Relaxed structures: Li6CoO4

In Li6CoO4, one O atom in 16 was replaced by N, S or As. All runs used one cell of 44 atoms, in which the atoms and the lattice relaxed.

Li6CoO4 (P42/nmc), spin-polarized, relaxed in r2SCAN+rVV10:
{"group": "P4_2/nmc", "origin": 2, "cell": {"a": 6.474, "c": 4.601}, "sites": [["Co", "2a", 0.25, 0.75, 0.25], ["Li", "4d", 0.25, 0.25, 0.2968], ["Li", "8f", 0.032, 0.532, 0.75], ["O", "8g", 0.0142, 0.25, 0.5354]]}

N substituting for O in Li6CoO4 (P42/nmc), 1 in 16, spin-polarized, relaxed in HSE06:
44
Lattice="-6.5013 -0.0055 -4.6214 6.5013 -0.0055 -4.6214 0 -6.5054 -4.6291" pbc="T T T"
O -0.001 -4.798 -12.558
Li -0.028 -3.27 -11.339
O 1.713 -6.486 -10.587
O -1.583 -3.287 -10.235
O 1.516 -3.269 -10.23
Li 3.251 -6.502 -9.497
Li -1.403 -5.098 -9.268
Li 1.422 -5.082 -9.249
Li 1.43 -1.434 -9.229
Co -3.251 -3.196 -9.126
Li -0.012 -3.258 -9.023
O 3.251 -4.972 -8.259
O -3.251 -4.943 -8.297
O 0.001 -4.792 -7.937
O 0.027 -1.727 -7.923
Li -3.251 -6.492 -7.171
Li -4.692 -4.665 -6.937
Li -1.81 -4.665 -6.937
Li 1.856 -4.688 -6.939
Li 4.646 -4.688 -6.939
Li -4.708 -1.854 -6.912
Li -1.793 -1.854 -6.912
Li 1.864 -1.843 -6.918
Li 4.637 -1.843 -6.918
Co -0.001 -0.009 -6.941
Li 0.028 -3.264 -6.717
O -1.713 -6.48 -5.965
O -1.707 -0.01 -5.932
O -1.516 -3.264 -5.609
O 1.583 -3.282 -5.614
Li -3.251 -0.009 -4.859
Li -1.422 -5.077 -4.628
Li 1.403 -5.092 -4.646
Co -3.251 -3.253 -4.638
Li -1.43 -1.428 -4.607
Li 1.392 -1.4 -4.631
Li 5.11 -1.4 -4.631
Li 0.012 -3.253 -4.402
N 3.251 -1.635 -3.673
O -3.251 -1.533 -3.634
O -0.027 -1.722 -3.302
Li 3.251 -0.023 -2.536
Co 0.001 -0.004 -2.32
O 1.707 -0.004 -1.31

N substituting for O in Li6CoO4 (P42/nmc), 1 in 16, spin-polarized, relaxed in PBEsol:
44
Lattice="-6.4806 -0.0072 -4.6197 6.4806 -0.0072 -4.6197 0 -6.4877 -4.6298" pbc="T T T"
O 0.003 -4.792 -12.526
Li -0.013 -3.264 -11.298
O 1.704 -6.472 -10.613
O -1.551 -3.285 -10.218
O 1.519 -3.26 -10.197
Li 3.24 -6.488 -9.528
Li -1.407 -5.084 -9.261
Li 1.405 -5.082 -9.249
Li 1.415 -1.425 -9.225
Co -3.24 -3.183 -9.135
Li -0.017 -3.252 -8.987
O -3.24 -4.96 -8.317
O 3.24 -4.954 -8.284
O -0.003 -4.785 -7.906
O 0.02 -1.72 -7.892
Li -3.24 -6.486 -7.21
Li 1.841 -4.666 -6.941
Li 4.639 -4.666 -6.941
Li -4.649 -4.641 -6.944
Li -1.832 -4.641 -6.944
Li 1.865 -1.861 -6.91
Li 4.616 -1.861 -6.91
Li -4.673 -1.848 -6.909
Li -1.808 -1.848 -6.909
Co 0.003 -0.014 -6.938
Li 0.013 -3.256 -6.679
O -1.704 -6.464 -5.993
O -1.695 -0.01 -5.957
O -1.519 -3.253 -5.577
O 1.551 -3.278 -5.598
Li -3.24 -0.014 -4.892
Li -1.405 -5.075 -4.63
Li 1.407 -5.077 -4.641
Co -3.24 -3.247 -4.635
Li -1.415 -1.418 -4.605
Li 1.387 -1.397 -4.629
Li 5.093 -1.397 -4.629
Li 0.017 -3.245 -4.367
N 3.24 -1.605 -3.687
O -3.24 -1.539 -3.659
O -0.02 -1.713 -3.273
Li 3.24 -0.014 -2.572
Co -0.003 -0.007 -2.318
O 1.695 -0.002 -1.337

N substituting for O in Li6CoO4 (P42/nmc), 1 in 16, spin-polarized, relaxed in r2SCAN:
44
Lattice="-6.4976 -0.0055 -4.6217 6.4976 -0.0055 -4.6217 0 -6.5028 -4.6295" pbc="T T T"
O 0 -4.794 -12.549
Li -0.023 -3.269 -11.33
O 1.715 -6.485 -10.596
O -1.571 -3.285 -10.231
O 1.514 -3.267 -10.221
Li 3.249 -6.497 -9.506
Li -1.404 -5.096 -9.267
Li 1.419 -5.082 -9.25
Li 1.429 -1.434 -9.228
Co -3.249 -3.194 -9.122
Li -0.012 -3.258 -9.016
O -3.249 -4.953 -8.303
O 3.249 -4.972 -8.269
O 0 -4.788 -7.928
O 0.024 -1.729 -7.915
Li -3.249 -6.494 -7.182
Li -4.684 -4.663 -6.938
Li -1.814 -4.663 -6.938
Li 1.848 -4.683 -6.942
Li 4.649 -4.683 -6.942
Li -4.706 -1.847 -6.909
Li -1.792 -1.847 -6.909
Li 1.862 -1.847 -6.919
Li 4.635 -1.847 -6.919
Co 0.001 -0.009 -6.942
Li 0.023 -3.263 -6.708
O -1.715 -6.479 -5.974
O -1.708 -0.01 -5.942
O -1.514 -3.261 -5.6
O 1.571 -3.28 -5.61
Li -3.249 -0.01 -4.867
Li -1.419 -5.076 -4.628
Li 1.404 -5.09 -4.646
Co -3.249 -3.253 -4.638
Li -1.429 -1.428 -4.607
Li 1.385 -1.401 -4.637
Li 5.113 -1.401 -4.637
Li 0.012 -3.253 -4.394
N 3.249 -1.624 -3.676
O -3.249 -1.533 -3.644
O -0.024 -1.723 -3.293
Li 3.249 -0.016 -2.542
Co -0.001 -0.004 -2.32
O 1.708 -0.004 -1.32

N substituting for O in Li6CoO4 (P42/nmc), 1 in 16, spin-polarized, relaxed in r2SCAN+rVV10:
44
Lattice="-6.4804 -0.0058 -4.6082 6.4804 -0.0058 -4.6082 0 -6.4879 -4.6163" pbc="T T T"
O 0 -4.782 -12.514
Li -0.023 -3.262 -11.3
O 1.711 -6.47 -10.564
O -1.567 -3.279 -10.203
O 1.509 -3.26 -10.193
Li 3.24 -6.482 -9.475
Li -1.398 -5.087 -9.24
Li 1.414 -5.071 -9.223
Li 1.424 -1.43 -9.202
Co -3.24 -3.188 -9.095
Li -0.013 -3.251 -8.992
O -3.24 -4.944 -8.278
O 3.24 -4.961 -8.244
O 0 -4.776 -7.906
O 0.024 -1.726 -7.893
Li -3.24 -6.479 -7.158
Li -4.67 -4.651 -6.918
Li -1.811 -4.651 -6.918
Li 1.844 -4.672 -6.922
Li 4.636 -4.672 -6.922
Li -4.693 -1.844 -6.889
Li -1.787 -1.844 -6.889
Li 1.859 -1.845 -6.898
Li 4.622 -1.845 -6.898
Co 0 -0.01 -6.922
Li 0.023 -3.256 -6.692
O -1.711 -6.464 -5.956
O -1.704 -0.01 -5.922
O -1.509 -3.254 -5.585
O 1.567 -3.273 -5.595
Li -3.24 -0.011 -4.85
Li -1.414 -5.066 -4.615
Li 1.398 -5.081 -4.632
Co -3.24 -3.246 -4.625
Li -1.424 -1.425 -4.594
Li 1.38 -1.396 -4.623
Li 5.1 -1.396 -4.623
Li 0.013 -3.245 -4.384
N 3.24 -1.618 -3.664
O -3.24 -1.528 -3.632
O -0.024 -1.721 -3.285
Li 3.24 -0.016 -2.531
Co 0 -0.004 -2.314
O 1.704 -0.005 -1.314

S substituting for O in Li6CoO4 (P42/nmc), 1 in 16, spin-polarized, relaxed in HSE06:
44
Lattice="-6.5887 -0.0487 -4.6844 6.5887 -0.0487 -4.6844 0 -6.6454 -4.7527" pbc="T T T"
O 0.013 -4.986 -12.794
Co 0.041 -6.686 -11.79
Li -0.002 -3.479 -11.541
O 1.729 -6.642 -10.779
O -1.528 -3.511 -10.495
O 1.523 -3.417 -10.361
Li 3.294 -6.53 -9.719
Li -1.385 -5.307 -9.454
Li 1.406 -5.191 -9.463
Li -1.277 -1.407 -9.396
Li 1.487 -1.543 -9.285
Li -0.041 -3.382 -9.187
O -3.294 -5.213 -8.467
O 3.294 -5.091 -8.401
O -0.013 -4.938 -8.11
O 0.07 -1.801 -8.018
Li 3.294 -6.561 -7.184
Co -0.041 -6.637 -7.106
Li 1.801 -4.824 -7.143
Li 4.787 -4.824 -7.143
Li -4.683 -4.748 -7.138
Li -1.906 -4.748 -7.138
Li 1.859 -1.982 -7.022
Li 4.729 -1.982 -7.022
Li 0.002 -3.431 -6.857
Li -4.976 -1.871 -6.857
Li -1.613 -1.871 -6.857
O -1.729 -6.593 -6.094
O -1.679 -0.077 -5.977
O 1.528 -3.463 -5.81
O -1.523 -3.368 -5.677
Co 3.294 -3.588 -4.969
Li -3.294 -0.08 -4.879
Li 1.385 -5.258 -4.77
Li -1.406 -5.142 -4.779
Co -3.294 -3.336 -4.742
Li 1.277 -1.359 -4.711
Li -1.487 -1.495 -4.601
Li 0.041 -3.333 -4.502
O -3.294 -1.63 -3.67
S 3.294 -1.783 -3.64
O -0.07 -1.752 -3.333
Li -3.294 -0.051 -2.568
O 1.679 -0.028 -1.293

S substituting for O in Li6CoO4 (P42/nmc), 1 in 16, spin-polarized, relaxed in PBEsol:
44
Lattice="-6.5671 -0.049 -4.6785 6.5671 -0.049 -4.6785 0 -6.6044 -4.7475" pbc="T T T"
O 0.013 -4.953 -12.753
Co 0.05 -6.643 -11.776
Li -0.002 -3.457 -11.491
O 1.728 -6.606 -10.792
O -1.52 -3.482 -10.45
O 1.519 -3.387 -10.324
Li 3.284 -6.512 -9.736
Li -1.374 -5.286 -9.437
Li 1.406 -5.167 -9.444
Li -1.254 -1.394 -9.39
Li 1.487 -1.541 -9.274
Li -0.044 -3.357 -9.138
O -3.284 -5.174 -8.48
O 3.284 -5.068 -8.422
O -0.013 -4.904 -8.074
O 0.073 -1.792 -7.984
Li 3.284 -6.542 -7.227
Co -0.05 -6.594 -7.098
Li 1.807 -4.798 -7.118
Li 4.76 -4.798 -7.118
Li -4.653 -4.691 -7.13
Li -1.914 -4.691 -7.13
Li 1.866 -1.967 -7.004
Li 4.701 -1.967 -7.004
Li -4.956 -1.845 -6.853
Li -1.611 -1.845 -6.853
Li 0.002 -3.408 -6.812
O -1.728 -6.557 -6.114
O -1.677 -0.072 -5.999
O 1.52 -3.433 -5.772
O -1.519 -3.338 -5.646
Co 3.284 -3.58 -4.99
Li -3.284 -0.074 -4.92
Li 1.374 -5.237 -4.758
Li -1.406 -5.118 -4.765
Co -3.284 -3.323 -4.745
Li 1.254 -1.345 -4.711
Li -1.487 -1.492 -4.595
Li 0.044 -3.308 -4.46
S 3.284 -1.825 -3.665
O -3.284 -1.62 -3.688
O -0.073 -1.743 -3.306
Li -3.284 -0.048 -2.603
O 1.677 -0.023 -1.321

S substituting for O in Li6CoO4 (P42/nmc), 1 in 16, spin-polarized, relaxed in r2SCAN:
44
Lattice="-6.5891 -0.0482 -4.6837 6.5891 -0.0482 -4.6837 0 -6.6287 -4.7516" pbc="T T T"
O 0.013 -4.969 -12.78
Co 0.045 -6.668 -11.788
Li -0.002 -3.467 -11.528
O 1.735 -6.629 -10.789
O -1.522 -3.493 -10.478
O 1.52 -3.402 -10.35
Li 3.295 -6.525 -9.725
Li 1.41 -5.184 -9.456
Li -1.387 -5.292 -9.447
Li -1.274 -1.42 -9.405
Li 1.49 -1.543 -9.287
Li -0.036 -3.373 -9.172
O -3.295 -5.196 -8.477
O 3.295 -5.082 -8.41
O -0.013 -4.921 -8.097
O 0.072 -1.8 -8.008
Li 3.295 -6.551 -7.198
Co -0.045 -6.62 -7.105
Li 1.803 -4.815 -7.13
Li 4.786 -4.815 -7.13
Li -4.679 -4.725 -7.134
Li -1.91 -4.725 -7.134
Li 1.863 -1.971 -7.022
Li 4.726 -1.971 -7.022
Li -4.979 -1.857 -6.859
Li -1.61 -1.857 -6.859
Li 0.002 -3.419 -6.844
O -1.735 -6.58 -6.105
O -1.683 -0.07 -5.987
O 1.522 -3.445 -5.794
O -1.52 -3.354 -5.666
Co 3.295 -3.577 -4.978
Li -3.295 -0.077 -4.895
Li 1.387 -5.244 -4.763
Li -1.41 -5.135 -4.772
Co -3.295 -3.331 -4.745
Li 1.274 -1.372 -4.721
Li -1.49 -1.495 -4.603
Li 0.036 -3.325 -4.489
O -3.295 -1.622 -3.68
S 3.295 -1.799 -3.643
O -0.072 -1.752 -3.324
Li -3.295 -0.048 -2.582
O 1.683 -0.022 -1.304

S substituting for O in Li6CoO4 (P42/nmc), 1 in 16, spin-polarized, relaxed in r2SCAN+rVV10:
44
Lattice="-6.5744 -0.0474 -4.6701 6.5744 -0.0474 -4.6701 0 -6.6057 -4.7368" pbc="T T T"
O 0.013 -4.949 -12.743
Co 0.046 -6.643 -11.753
Li -0.001 -3.453 -11.496
O 1.734 -6.608 -10.756
O -1.516 -3.475 -10.446
O 1.515 -3.39 -10.32
Li 3.287 -6.505 -9.692
Li -1.383 -5.273 -9.416
Li 1.405 -5.17 -9.427
Li -1.273 -1.424 -9.382
Li 1.486 -1.534 -9.26
Li -0.034 -3.36 -9.146
O -3.287 -5.177 -8.451
O 3.287 -5.065 -8.383
O -0.013 -4.902 -8.073
O 0.072 -1.794 -7.986
Li 3.287 -6.528 -7.174
Co -0.046 -6.596 -7.083
Li 1.8 -4.796 -7.109
Li 4.775 -4.796 -7.109
Li -4.665 -4.701 -7.112
Li -1.909 -4.701 -7.112
Li 1.861 -1.962 -7.002
Li 4.714 -1.962 -7.002
Li 0.001 -3.405 -6.826
Li -4.971 -1.848 -6.838
Li -1.603 -1.848 -6.838
O -1.734 -6.56 -6.086
O -1.679 -0.067 -5.968
O 1.516 -3.428 -5.776
O -1.515 -3.343 -5.65
Co 3.287 -3.565 -4.969
Li -3.287 -0.076 -4.88
Li -1.405 -5.122 -4.757
Li 1.383 -5.225 -4.746
Co -3.287 -3.319 -4.734
Li 1.273 -1.377 -4.712
Li -1.486 -1.487 -4.59
Li 0.034 -3.312 -4.476
O -3.287 -1.615 -3.668
S 3.287 -1.798 -3.626
O -0.072 -1.747 -3.316
Li -3.287 -0.046 -2.572
O 1.679 -0.019 -1.298

As substituting for O in Li6CoO4 (P42/nmc), 1 in 16, spin-polarized, relaxed in HSE06:
44
Lattice="-6.5557 -0.152 -4.7018 6.5557 -0.152 -4.7018 0 -6.9338 -4.916" pbc="T T T"
O 0.062 -5.4 -12.969
Co 0.097 -7.108 -11.954
Li 0.008 -3.891 -11.674
O 1.705 -6.867 -10.879
O -1.561 -4.076 -10.724
O 1.483 -3.651 -10.417
Li 3.278 -6.732 -9.898
Li -1.381 -5.737 -9.652
Li 1.364 -5.388 -9.622
Li -0.208 -3.644 -9.327
Li 1.51 -1.841 -9.325
Li -1.098 -1.26 -9.301
O -3.278 -5.645 -8.652
O 3.278 -5.418 -8.551
O -0.062 -5.248 -8.267
O 0.143 -1.959 -8.011
Li 3.278 -6.972 -7.362
Li -4.64 -5.074 -7.359
Li -1.915 -5.074 -7.359
Co -0.097 -6.956 -7.252
Li 1.785 -5.228 -7.322
Li 4.771 -5.228 -7.322
Li 1.864 -2.363 -7.086
Li 4.691 -2.363 -7.086
Li -0.008 -3.739 -6.972
Li -5.054 -2.034 -6.893
Li -1.501 -2.034 -6.893
O -1.705 -6.715 -6.178
O 1.561 -3.924 -6.022
O -1.647 -0.267 -6.009
O -1.483 -3.499 -5.715
Co 3.278 -3.893 -5.15
Li 1.381 -5.585 -4.951
Li -1.364 -5.236 -4.921
Li -3.278 -0.234 -4.883
Co -3.278 -3.509 -4.813
Li 0.208 -3.492 -4.625
Li -1.51 -1.689 -4.623
Li 1.098 -1.108 -4.599
As 3.278 -2.058 -3.824
O -3.278 -1.8 -3.67
O -0.143 -1.807 -3.309
Li -3.278 -0.151 -2.522
O 1.647 -0.115 -1.307

As substituting for O in Li6CoO4 (P42/nmc), 1 in 16, spin-polarized, relaxed in PBEsol:
44
Lattice="-6.5046 -0.15 -4.696 6.5046 -0.15 -4.696 0 -6.9165 -4.9074" pbc="T T T"
O 0.06 -5.383 -12.921
Co 0.096 -7.099 -11.95
Li 0.019 -3.875 -11.604
O 1.678 -6.796 -10.921
O -1.54 -4.087 -10.673
O 1.453 -3.603 -10.326
Li 3.252 -6.78 -9.924
Li -1.334 -5.765 -9.643
Li 1.372 -5.351 -9.601
Li -0.26 -3.607 -9.254
Li 1.49 -1.858 -9.288
O -3.252 -5.661 -8.713
O 3.252 -5.395 -8.589
O -0.06 -5.233 -8.225
O 0.117 -1.946 -7.962
Li 3.252 -6.976 -7.44
Li -4.578 -5.017 -7.383
Li -1.926 -5.017 -7.383
Co -0.096 -6.949 -7.254
Li 1.777 -5.211 -7.312
Li 4.727 -5.211 -7.312
Li 1.887 -2.361 -7.012
Li 4.618 -2.361 -7.012
Li -0.019 -3.725 -6.908
Li -4.957 -2.041 -6.868
Li -1.548 -2.041 -6.868
O -1.678 -6.646 -6.225
O 1.54 -3.937 -5.977
O -1.634 -0.271 -6.045
O -1.453 -3.453 -5.63
Co 3.252 -3.936 -5.145
Li -3.252 -0.262 -4.955
Li 1.334 -5.615 -4.947
Li -1.372 -5.201 -4.905
Co -3.252 -3.491 -4.828
Li 0.26 -3.457 -4.558
Li -1.49 -1.708 -4.592
Li 1.079 -1.04 -4.611
Li 5.426 -1.04 -4.611
As 3.252 -2.107 -3.86
O -3.252 -1.797 -3.675
O -0.117 -1.796 -3.266
Li -3.252 -0.154 -2.575
O 1.634 -0.121 -1.349

As substituting for O in Li6CoO4 (P42/nmc), 1 in 16, spin-polarized, relaxed in r2SCAN:
44
Lattice="-6.5324 -0.1451 -4.7093 6.5324 -0.1451 -4.7093 0 -6.9079 -4.9146" pbc="T T T"
O 0.061 -5.363 -12.973
Co 0.096 -7.075 -11.975
Li 0 -3.862 -11.67
O 1.701 -6.827 -10.921
O -1.577 -4.054 -10.732
O 1.458 -3.621 -10.395
Li 3.266 -6.761 -9.919
Li -1.388 -5.714 -9.655
Li 1.368 -5.363 -9.63
Li -0.22 -3.613 -9.31
Li 1.502 -1.838 -9.333
O -3.266 -5.614 -8.695
O 3.266 -5.404 -8.581
O -0.061 -5.218 -8.263
O 0.132 -1.957 -8.013
Li 3.266 -6.95 -7.385
Li -4.615 -5.015 -7.37
Li -1.917 -5.015 -7.37
Co -0.096 -6.93 -7.266
Li 1.78 -5.211 -7.332
Li 4.752 -5.211 -7.332
Li 1.868 -2.321 -7.079
Li 4.665 -2.321 -7.079
Li 0 -3.717 -6.961
Li -5.025 -2.029 -6.887
Li -1.507 -2.029 -6.887
O -1.701 -6.682 -6.211
O 1.577 -3.909 -6.023
O -1.645 -0.261 -6.032
O -1.458 -3.476 -5.686
Co 3.266 -3.834 -5.126
Li 1.388 -5.569 -4.946
Li -1.368 -5.218 -4.921
Li -3.266 -0.238 -4.921
Co -3.266 -3.497 -4.822
Li 0.22 -3.468 -4.601
Li -1.502 -1.693 -4.624
Li 1.096 -1.09 -4.62
Li 5.436 -1.09 -4.62
As 3.266 -2.075 -3.796
O -3.266 -1.781 -3.683
O -0.132 -1.811 -3.303
Li -3.266 -0.132 -2.556
O 1.645 -0.116 -1.323

As substituting for O in Li6CoO4 (P42/nmc), 1 in 16, spin-polarized, relaxed in r2SCAN+rVV10:
44
Lattice="-6.5222 -0.1371 -4.6929 6.5222 -0.1371 -4.6929 0 -6.8694 -4.8868" pbc="T T T"
O 0.058 -5.318 -12.922
Co 0.094 -7.024 -11.927
Li -0.005 -3.824 -11.631
O 1.702 -6.795 -10.878
O -1.572 -4.011 -10.687
O 1.457 -3.6 -10.363
Li 3.261 -6.728 -9.872
Li -1.386 -5.672 -9.608
Li 1.365 -5.335 -9.59
Li -0.214 -3.582 -9.274
Li 1.502 -1.815 -9.298
O -3.261 -5.569 -8.653
O 3.261 -5.37 -8.542
O -0.058 -5.181 -8.229
O 0.131 -1.943 -7.987
Li 3.261 -6.905 -7.344
Li 1.778 -5.173 -7.299
Li 4.744 -5.173 -7.299
Li -4.605 -4.962 -7.325
Li -1.917 -4.962 -7.325
Co -0.094 -6.887 -7.234
Li 1.866 -2.28 -7.039
Li 4.656 -2.28 -7.039
Li 0.005 -3.686 -6.938
Li -5.018 -2.011 -6.86
Li -1.504 -2.011 -6.86
O -1.702 -6.657 -6.185
O 1.572 -3.874 -5.994
O -1.642 -0.249 -6.008
O -1.457 -3.463 -5.67
Co 3.261 -3.809 -5.105
Li 1.386 -5.535 -4.915
Li -1.365 -5.198 -4.897
Li -3.261 -0.229 -4.903
Co -3.261 -3.478 -4.802
Li 0.214 -3.444 -4.581
Li -1.502 -1.678 -4.605
Li 1.095 -1.09 -4.607
Li 5.427 -1.09 -4.607
As 3.261 -2.06 -3.77
O -3.261 -1.765 -3.668
O -0.131 -1.806 -3.294
Li -3.261 -0.122 -2.549
O 1.642 -0.112 -1.315
